Computed properties of Ta2MoVC4 (Pmm2)

The starting structure is that of WMoC2 (Pmm2), with W replaced by Ta and half of the Mo replaced by V in one ordered arrangement.

Our DFT code relaxed the cell in PBEsol, with our DFT code's soft PAW datasets, plane waves to 420 eV, Gaussian smearing of 0.1 eV. A copy was also relaxed with the machine-learned potential SevenNet-l3i5.

Computing times, on virtual CPUs of a shared AMD EPYC server
Method | k-points | One run
PBEsol (our DFT code) | 13×7×8 | 70 s on 1 CPU
r2SCAN (our DFT code) | 13×7×8 | 1.7 min on 1 CPU
HSE06 (our DFT code) | 11×6×7 | 3.4 min on 4 CPUs
HISS (our DFT code) | 11×6×7 | 2.3 min on 4 CPUs
RPA@r2SCAN (VASP) | n/a | not given
SevenNet-l3i5 | n/a | under 1 s on 1 CPU
PBEsol+DMFT (w2dynamics) | 14×8×8 | not given
One run is the wall time to compute the 8-atom cell from scratch, at fixed geometry with those k-points, plus any analysis of its bands, orbitals and charges, which differs between methods. The RPA's time for a cell covers about twenty starts of its program, on the primitive cell and several k-meshes, which count as one run. DMFT's k-points and times are for primitive cells, which can have fewer atoms, and one run covers its bands and all the iterations of its loop.

The formation energy's elemental references include diamond-cubic C. The resistivity is only the part that phonons cause in a perfect, ordered crystal, by the Boltzmann equation with harmonic phonons and no thermal expansion. In tests, half of 74 compounds measured 1.1 to 2 times r2SCAN's value, or 1.2 to 2.1 times PBEsol's, in part from their defects. A quarter measured more, carbides often several times as much, and a few about a third less than was computed. Spin-orbit coupling is left out, and can matter with Ta: in tests with Ta, W, Re, Ir and Pt, leaving it out put the resistivity 4 to 36% low. With a mean free path under about 3 nm a real metal's resistivity begins to saturate. That is left out, and may be why PBEsol puts titanium's and vanadium's about 25% high. The mean over directions is the inverse of the mean conductivity, and is near a polycrystal's value.

{"space_group": "Pmm2 (No. 25)", "abc_angstrom": [2.95, 5.603, 5.073], "angles": [90, 90, 90], "sites": [["C", "2g", 0, 0.2505, 0.9894], ["C", "2h", 0.5, 0.2545, 0.5112], ["V", "1d", 0.5, 0.5, 0.8307], ["Mo", "1c", 0.5, 0, 0.8346], ["Ta", "1a", 0, 0, 0.3368], ["Ta", "1b", 0, 0.5, 0.3301]]}

Property | Method and value
Formation energy (eV/atom) | PBEsol gives −0.193, SevenNet-l3i5 gives −0.192
Volume per atom (Å³) | PBEsol gives 10.48, SevenNet-l3i5 gives 10.66
Resistivity from phonons at 300 K (mean over directions), in μΩ cm | PBEsol gives 73.4
Bulk modulus (GPa) | PBEsol gives 317, SevenNet-l3i5 gives 232

It has no band gap in PBEsol, and the states at the Fermi level are mainly V d and Ta d. It has none in HSE06 or HISS either. Dynamical mean-field theory (PBEsol+DMFT in w2dynamics; U = 3.2 eV and J = 0.53 eV on Mo d; U = 4.9 eV and J = 0.64 eV on V d) describes the paramagnet at 600 K. Such results depend on U and J. The paramagnet is a Fermi liquid. It has a mass enhancement of 1.1 and no large unscreened d moment.

At 0 K, PBEsol finds no imaginary vibration in a supercell of 128 atoms, though r2SCAN in our DFT code finds an imaginary vibration in a supercell of 128 atoms, which may only come from too few k-points. The RPA's numerical error is about 5 meV per atom in a crystal with a clear gap and 15 in one without, or at times three times that, so it doesn't resolve smaller differences. In RPA@r2SCAN (VASP), at the PBEsol geometry and so with some strain energy, this crystal's formation energy from the elements is −0.177 eV/atom.